Relaxed structures: ZrNbO4

In ZrNbO4, a fraction x of the Zr atoms was replaced by Hf. Every composition used one cell of 12 atoms with 2 of these sites, and the atoms and the lattice relaxed.

ZrNbO4 (P-4m2), relaxed in PBEsol (VASP):
{"group": "P-4m2", "cell": {"a": 3.559, "c": 5.059}, "sites": [["Nb", "1c", 0.5, 0.5, 0.5], ["O", "2g", 0, 0.5, 0.2107], ["O", "2g", 0, 0.5, 0.6979], ["Zr", "1a", 0, 0, 0]]}

HfNbO4 (P-4m2), relaxed in PBEsol (VASP):
{"group": "P-4m2", "cell": {"a": 3.543, "c": 5.037}, "sites": [["Hf", "1a", 0, 0, 0], ["Nb", "1c", 0.5, 0.5, 0.5], ["O", "2g", 0, 0.5, 0.2081], ["O", "2g", 0, 0.5, 0.7001]]}
